Mg2Ge4TeS2Se3 (Cm)

Mg2Ge4TeS2Se3 was modelled from Mg2Pb4S3Se3 (Cm; itself made from PbS by substitution) by replacing Pb by Ge, then replacing 33.3% of the S by Te in an ordered pattern.

We optimised the atoms and lattice with plane-wave PBEsol in our DFT code, keeping the symmetry. We then ran G0W0@r2SCAN (VASP) and the hybrid r2SCANh+SOC (our DFT code) on the result.

Computing times, on virtual CPUs of a shared AMD EPYC server
Method | k-points | One run
PBEsol (our DFT code) | 7×4×7 | 1.8 min on 1 CPU
TM (VASP) | 7×4×7 | not given
HSE06 (our DFT code) | 4×3×4 | 2.2 min on 2 CPUs
r2SCANh+SOC (our DFT code) | 4×3×4 | 4.9 min on 12 CPUs
G0W0@r2SCAN (VASP) | 4×2×4 | not given
evGW@r2SCAN (VASP) | 3×2×3 | not given
One run is the wall time to compute the 12-atom cell from scratch, at fixed geometry with those k-points, plus any analysis of its bands, orbitals and charges, which differs between methods.

The G0W0@r2SCAN gap is rough, as its basis and k-mesh aren't fully converged. The formation energy's elemental references include the S8 molecule. r2SCANh is a global hybrid on r2SCAN.

Band gap (eV): PBEsol gives 0.41, G0W0@r2SCAN gives 0.72, r2SCANh+SOC gives 0.94
Formation energy (eV/atom): PBEsol gives −0.522
Volume per atom (Å³): PBEsol gives 21.31
Bulk modulus (GPa): PBEsol gives 60

In PBEsol the gap is direct. evGW@r2SCAN tends to overestimate gaps. The self-consistent evGW@r2SCAN in the program VASP gives a band gap of 0.68 eV. r2SCAN in the program GPAW has no result, as its relaxation didn't settle in 14 steps.

At 0 K, PBEsol finds no imaginary vibration at the zone centre.

data_Mg2Ge4TeS2Se3
_symmetry_space_group_name_H-M 'Cm'
_symmetry_Int_Tables_number 8
_cell_length_a 20.327
_cell_length_b 3.928
_cell_length_c 6.796
_cell_angle_alpha 90
_cell_angle_beta 109.52
_cell_angle_gamma 90
loop_
_atom_site_label
_atom_site_fract_x
_atom_site_fract_y
_atom_site_fract_z
Mg1 0.9922 0 0.9734
Mg2 0.4877 0 0.5066
Te1 0.0846 0 0.4154
S1 0.2565 0 0.2565
S2 0.9209 0 0.5873
Se1 0.5825 0 0.9153
Se2 0.7533 0 0.7535
Se3 0.4193 0 0.0852
Ge1 0.6733 0 0.3292
Ge2 0.1679 0 0.8457
Ge3 0.3309 0 0.6608
Ge4 0.8309 0 0.171